Relaxed structures: TiPdSi

The amount of Mo in TiPdSi was varied, by putting it in place of one Ti atom in cells of 24 and 12 atoms. In each cell the atoms and the lattice relaxed.

TiPdSi (Pnma), relaxed in SG4 (VASP):
{"group": "Pnma", "cell": {"a": 6.28, "b": 3.752, "c": 7.356}, "sites": [["Pd", "4c", 0.1455, 0.25, 0.4385], ["Si", "4c", 0.2454, 0.75, 0.6262], ["Ti", "4c", 0.0298, 0.25, 0.8231]]}

Mo substituting for Ti in TiPdSi (Pnma), 12.5% Mo, relaxed in r2SCAN (our DFT code):
24
Lattice="-6.3171 3.7681 0.0079 6.3171 3.7681 -0.0079 0.0094 -3.7681 -7.3733" pbc="T T T"
Pd -2.204 0.942 -6.879
Pd 4.078 0.942 -6.925
Si -4.697 0.942 -6.469
Si 1.624 0.942 -6.422
Ti -0.189 -0.934 -6.085
Ti -0.189 2.818 -6.085
Ti -3.331 2.817 -4.965
Ti 2.986 2.835 -4.973
Si 4.772 0.942 -4.638
Si -1.541 0.942 -4.541
Pd 0.929 4.71 -4.182
Pd 0.935 0.942 -4.123
Pd -0.9 -0.973 -3.234
Pd -0.9 2.857 -3.234
Si -4.755 2.804 -2.742
Si 1.562 2.848 -2.749
Mo -2.975 0.942 -2.424
Ti 3.359 0.942 -2.394
Ti 0.158 0.942 -1.319
Ti 0.23 4.71 -1.297
Si -1.645 2.821 -0.951
Si 4.672 2.831 -0.959
Pd -4.092 2.832 -0.441
Pd 2.225 2.82 -0.449

Mo substituting for Ti in TiPdSi (Pnma), 12.5% Mo, relaxed in PBEsol (our DFT code):
24
Lattice="-6.2678 3.7536 0.0076 6.2678 3.7536 -0.0076 0.009 -3.7536 -7.3388" pbc="T T T"
Pd -2.192 0.938 -6.855
Pd 4.051 0.938 -6.897
Si -4.663 0.938 -6.437
Si 1.609 0.938 -6.393
Ti -0.188 -0.931 -6.051
Ti -0.188 2.808 -6.051
Ti 2.958 2.82 -4.955
Ti -3.31 2.81 -4.948
Si 4.732 0.938 -4.615
Si -1.533 0.938 -4.532
Pd 0.924 4.692 -4.153
Pd 0.928 0.938 -4.1
Pd -0.896 -0.964 -3.223
Pd -0.896 2.841 -3.223
Si -4.716 2.794 -2.729
Si 1.552 2.836 -2.737
Mo -2.947 0.938 -2.402
Ti 3.335 0.938 -2.378
Ti 0.163 0.938 -1.317
Ti 0.223 4.692 -1.292
Si 4.641 2.819 -0.952
Si -1.626 2.811 -0.945
Pd -4.061 2.818 -0.436
Pd 2.206 2.813 -0.443

Mo substituting for Ti in TiPdSi (Pnma), 12.5% Mo, relaxed in SG4 (VASP):
24
Lattice="-6.264 3.7526 0.0076 6.264 3.7526 -0.0076 0.009 -3.7526 -7.3417" pbc="T T T"
Pd -2.193 0.938 -6.858
Pd 4.048 0.938 -6.903
Si -4.66 0.938 -6.438
Si 1.608 0.938 -6.394
Ti -0.188 -0.931 -6.053
Ti -0.188 2.807 -6.053
Ti -3.309 2.811 -4.95
Ti 2.955 2.818 -4.958
Si 4.731 0.938 -4.619
Si -1.533 0.938 -4.535
Pd 0.924 4.691 -4.152
Pd 0.925 0.938 -4.101
Pd -0.895 -0.964 -3.226
Pd -0.895 2.84 -3.226
Si -4.713 2.794 -2.729
Si 1.551 2.835 -2.737
Mo -2.944 0.938 -2.4
Ti 3.334 0.938 -2.381
Ti 0.163 0.938 -1.319
Ti 0.223 4.691 -1.292
Si 4.638 2.817 -0.954
Si -1.626 2.812 -0.946
Pd -4.057 2.817 -0.435
Pd 2.207 2.812 -0.443

Mo substituting for Ti in TiPdSi (Pnma), 12.5% Mo, relaxed in r2SCAN+D3(BJ)-ATM (our DFT code):
24
Lattice="-6.2959 3.7559 0.0081 6.2959 3.7559 -0.0081 0.0095 -3.7559 -7.3552" pbc="T T T"
Pd -2.198 0.939 -6.862
Pd 4.067 0.939 -6.909
Si -4.683 0.939 -6.453
Si 1.618 0.939 -6.406
Ti -0.188 -0.931 -6.07
Ti -0.188 2.809 -6.07
Ti -3.322 2.811 -4.953
Ti 2.974 2.823 -4.961
Si 4.756 0.939 -4.629
Si -1.539 0.939 -4.532
Pd 0.928 4.695 -4.17
Pd 0.931 0.939 -4.113
Pd -0.897 -0.969 -3.227
Pd -0.897 2.847 -3.227
Si -4.739 2.796 -2.734
Si 1.557 2.838 -2.742
Mo -2.964 0.939 -2.415
Ti 3.349 0.939 -2.39
Ti 0.159 0.939 -1.316
Ti 0.228 4.695 -1.292
Si 4.659 2.821 -0.957
Si -1.637 2.813 -0.949
Pd -4.079 2.823 -0.439
Pd 2.217 2.811 -0.448

Mo substituting for Ti in TiPdSi (Pnma), 12.5% Mo, relaxed in HSE06 (our DFT code):
24
Lattice="-6.3066 3.7491 0.0074 6.3066 3.7491 -0.0074 0.0088 -3.7491 -7.3554" pbc="T T T"
Pd -2.202 0.937 -6.859
Pd 4.068 0.937 -6.914
Si -4.697 0.937 -6.452
Si 1.617 0.937 -6.401
Ti -0.188 -0.928 -6.073
Ti -0.188 2.803 -6.073
Ti -3.323 2.804 -4.952
Ti 2.984 2.819 -4.959
Si 4.76 0.937 -4.637
Si -1.543 0.937 -4.524
Pd 0.929 4.686 -4.172
Pd 0.932 0.937 -4.11
Pd -0.898 -0.972 -3.227
Pd -0.898 2.847 -3.227
Si -4.745 2.79 -2.731
Si 1.562 2.833 -2.739
Mo -2.973 0.937 -2.417
Ti 3.354 0.937 -2.395
Ti 0.154 0.937 -1.31
Ti 0.236 4.686 -1.291
Si -1.64 2.809 -0.954
Si 4.667 2.815 -0.961
Pd -4.084 2.822 -0.442
Pd 2.222 2.802 -0.449

Mo substituting for Ti in TiPdSi (Pnma), 25% Mo, relaxed in r2SCAN (our DFT code):
12
Lattice="0 -3.7565 0 -6.319 0 0.0176 0.021 0 -7.3628" pbc="T T T"
Pd -2.203 -2.817 -6.873
Si -4.675 -2.817 -6.426
Ti -0.18 -0.939 -6.098
Ti -3.327 -0.939 -4.921
Si -1.53 -2.817 -4.559
Pd -5.374 -2.817 -4.139
Pd -0.878 -0.939 -3.234
Si -4.752 -0.939 -2.708
Mo -2.966 -2.817 -2.443
Ti -6.123 -2.817 -1.279
Si -1.677 -0.939 -0.97
Pd -4.101 -0.939 -0.423

Mo substituting for Ti in TiPdSi (Pnma), 25% Mo, relaxed in PBEsol (our DFT code):
12
Lattice="0 -3.7479 0 -6.263 0 0.018 0.0213 0 -7.3256" pbc="T T T"
Pd -2.183 -2.811 -6.847
Si -4.637 -2.811 -6.392
Ti -0.179 -0.937 -6.056
Ti -3.299 -0.937 -4.906
Si -1.519 -2.811 -4.542
Pd -5.324 -2.811 -4.109
Pd -0.877 -0.937 -3.221
Si -4.703 -0.937 -2.7
Mo -2.934 -2.811 -2.415
Ti -6.07 -2.811 -1.279
Si -1.656 -0.937 -0.96
Pd -4.07 -0.937 -0.42

Mo substituting for Ti in TiPdSi (Pnma), 25% Mo, relaxed in SG4 (VASP):
12
Lattice="0 -3.7478 0 -6.2589 0 0.018 0.0213 0 -7.3275" pbc="T T T"
Pd -2.183 -2.811 -6.851
Si -4.633 -2.811 -6.392
Ti -0.179 -0.937 -6.055
Ti -3.297 -0.937 -4.908
Si -1.518 -2.811 -4.545
Pd -5.322 -2.811 -4.109
Pd -0.876 -0.937 -3.222
Si -4.7 -0.937 -2.7
Mo -2.931 -2.811 -2.414
Ti -6.065 -2.811 -1.28
Si -1.654 -0.937 -0.961
Pd -4.066 -0.937 -0.42

Mo substituting for Ti in TiPdSi (Pnma), 25% Mo, relaxed in r2SCAN+D3(BJ)-ATM (our DFT code):
12
Lattice="0 -3.7445 0 -6.298 0 0.0175 0.0208 0 -7.3445" pbc="T T T"
Pd -2.195 -2.808 -6.856
Si -4.66 -2.808 -6.409
Ti -0.181 -0.936 -6.082
Ti -3.316 -0.936 -4.908
Si -1.525 -2.808 -4.551
Pd -5.356 -2.808 -4.129
Pd -0.876 -0.936 -3.226
Si -4.737 -0.936 -2.701
Mo -2.956 -2.808 -2.436
Ti -6.103 -2.808 -1.276
Si -1.67 -0.936 -0.968
Pd -4.089 -0.936 -0.421

Mo substituting for Ti in TiPdSi (Pnma), 25% Mo, relaxed in HSE06 (our DFT code):
12
Lattice="0 -3.7267 0 -6.3234 0 0.0181 0.0216 0 -7.3451" pbc="T T T"
Pd -2.206 -2.795 -6.854
Si -4.683 -2.795 -6.408
Ti -0.178 -0.932 -6.096
Ti -3.335 -0.932 -4.891
Si -1.531 -2.795 -4.552
Pd -5.382 -2.795 -4.128
Pd -0.871 -0.932 -3.23
Si -4.763 -0.932 -2.687
Mo -2.974 -2.795 -2.453
Ti -6.12 -2.795 -1.265
Si -1.677 -0.932 -0.98
Pd -4.091 -0.932 -0.419
